Crystal record: GaSbSeTe2 (C2/m)

This crystal was modelled from BiSbSeTe2 (C2/m; itself made from Sb2SeTe2 by substitution) by rearranging the Sb and Bi atoms into a pattern of space group C2/m, then replacing Bi by Ga.

Method
VASP relaxed the cell in PBE+D3(BJ), with PBE PAW potentials (Ga_d, Se, Sb, Te), a 450 eV cutoff, Gaussian smearing of 0.1 eV.

Computing times, on virtual CPUs of a shared server
Method | k-points | One run
PBE+D3(BJ) (VASP) | 7×4×7 | 2.6 min on 4 CPUs
One run is the wall time to compute the 10-atom cell from scratch, at fixed geometry with those k-points, plus any analysis of its bands, orbitals and charges, which differs between methods.

A machine-learned potential finds that this structure, once disturbed, distorts and gains at least 24 meV per atom. The density of states is a broadened average over interpolated bands, and can be 20% or more from the value at the Fermi level itself.

Structure
The crystal is monoclinic (C2/m). Its primitive cell in fractional coordinates:
a, b, c = 4.027, 7.035, 9.871 Å; α, β, γ = 96.72°, 101.77°, 90°
Se 0.751 0.2561 0.5021
Se 0.251 0.7561 0.5021
Sb 0.3424 0.4533 0.6848
Sb 0.1596 0.0589 0.3193
Ga 0.6622 0.5583 0.3244
Ga 0.8398 0.9539 0.6797
Te 0.4225 0.1304 0.8449
Te 0.0796 0.3818 0.1592
Te 0.9296 0.6646 0.8592
Te 0.5725 0.8475 0.1449

Properties
Formation energy (eV/atom): PBE+D3(BJ) gives −0.188
Volume per atom (Å³): PBE+D3(BJ) gives 27.18
Density of states at E_F (states/eV per atom): PBE+D3(BJ) gives 0.34

It has no band gap in PBE+D3(BJ), and the states at the Fermi level are mainly Te p and Se p.